Computed properties of TiGeSi4N8 (F-43m)

This crystal was built from GeSi2N4 (Fd-3m; itself made from Si3N4 by substitution) by replacing 50% of the Ge by Zr in an ordered pattern, then replacing Zr by Ti.

Method
VASP relaxed the cell in PBEsol, with PBE PAW potentials (N, Si, Ti_sv, Ge_d), a 520 eV cutoff, Gaussian smearing of 0.02 eV. That geometry also served for the hybrid B3LYP (VASP). A copy was also relaxed with the machine-learned potential PET-MAD-S 1.6+D3(BJ).

Computing times, on virtual CPUs of a shared server
Method | k-points | One run
PBEsol (VASP) | 5×5×5 | not given
GLLB-SC (GPAW) | 5×5×5 | 72 s on 2 CPUs
B3LYP (VASP) | 3×3×3 | not given
PET-MAD-S 1.6+D3(BJ) | n/a | under 1 s on 1 CPU
One run is the wall time to compute the 14-atom cell from scratch, at fixed geometry with those k-points, plus any analysis of its bands, orbitals and charges, which differs between methods.

The B3LYP k-mesh misses a band edge, which was reached by a step of 0.11 eV along the PBEsol bands.

Structure
The crystal is cubic (F-43m). Its primitive cell in extended XYZ format, in Å:
14
Lattice="0 3.9772 3.9772 3.9772 0 3.9772 3.9772 3.9772 0" pbc="T T T"
N 2.89 2.89 2.89
N 7.061 4.871 4.871
N 4.871 4.871 7.061
N 4.871 7.061 4.871
N 5.064 5.064 2.89
N 5.064 2.89 5.064
N 7.061 7.061 7.061
N 2.89 5.064 5.064
Si 2.987 2.987 0.99
Si 2.987 0.99 2.987
Si 0.99 2.987 2.987
Si 0.99 0.99 0.99
Ti 5.966 5.966 5.966
Ge 3.977 3.977 3.977

Stability
At 0 K, PBEsol finds no imaginary vibration at the zone centre.

Properties
Method | Band gap (eV) | Formation energy (eV/atom) | Volume per atom (Å³) | Mean static permittivity
PBEsol | 3.04 | −1.023 | 8.99 | 15.1
B3LYP | 4.80 | n/a | n/a | n/a
PET-MAD-S 1.6+D3(BJ) | n/a | −1.082 | 8.86 | n/a

In PBEsol the gap is indirect; the valence edge is mainly N p; the conduction edge is mainly Ti d. The tight-binding model GFN1-xTB disagrees on the band gap, giving 1.56 eV. PBE in the program GPAW disagrees on the formation energy, giving −0.743 eV/atom.